Crystal record: Ba3Sr3Ca (P63/m)

The starting structure is a calculated one from the Alexandria database (agm003542081).

Our DFT code relaxed the cell in r2SCAN, with our DFT code's soft PAW datasets, plane waves to 500 eV, Gaussian smearing of 0.1 eV. That geometry also served for the hybrid HSE06 (our DFT code). A copy was also relaxed with PBEsol (our DFT code) and the machine-learned potential PET-OMat-S.

Computing times, on virtual CPUs of a shared AMD EPYC server
Method | k-points | One run
r2SCAN (our DFT code) | 4×4×5 | 49 s on 2 CPUs
r2SCAN (VASP) | 4×4×5 | not given
PBEsol (our DFT code) | 4×4×5 | 49 s on 1 CPU
r2SCAN+SOC (our DFT code) | 4×4×5 | 61 s on 6 CPUs
MS-B86bl (VASP) | 4×4×5 | not given
HSE06 (our DFT code) | 4×4×5 | 66 s on 12 CPUs
HISS (our DFT code) | 4×4×5 | 58 s on 12 CPUs
PET-OMat-S | n/a | under 1 s on 1 CPU
One run is the wall time to compute the 14-atom cell from scratch, at fixed geometry with those k-points, plus any analysis of its bands, orbitals and charges, which differs between methods.

HSE06 tends to make a metal's bands too wide and its moments too large, so a GGA is often nearer to measurement. The density of states is a broadened average over interpolated bands, and can be 20% or more from the value at the Fermi level itself.

{"space_group": "P63/m (No. 176)", "abc_angstrom": [11.518, 11.518, 7.107], "angles": [90, 90, 120], "sites": [["Ca", "2c", 0.3333, 0.6667, 0.25], ["Sr", "6h", 0.6104, 0.0995, 0.25], ["Ba", "6h", 0.0614, 0.2503, 0.25]]}

Formation energy (eV/atom): r2SCAN gives 0.021, PBEsol gives 0.012, PET-OMat-S gives 0.023
Volume per atom (Å³): r2SCAN gives 58.33, PBEsol gives 52.71, PET-OMat-S gives 56.55
Bulk modulus (GPa): PBEsol gives 11, PET-OMat-S gives 10
Density of states within 0.4 eV of E_F (states/eV per atom): r2SCAN gives 1.48, HSE06 gives 1.22, PBEsol gives 1.51
Shear modulus (GPa): PBEsol gives 6, PET-OMat-S gives 4
Debye temperature from elasticity (K): PBEsol gives 124, PET-OMat-S gives 103
Highest phonon at Γ (cm⁻¹): PBEsol gives 108, PET-OMat-S gives 99

It has no band gap in r2SCAN. It has none in HSE06 or HISS either.

At 0 K, PBEsol finds no imaginary vibration at the zone centre. In r2SCAN it is unstable against its elements.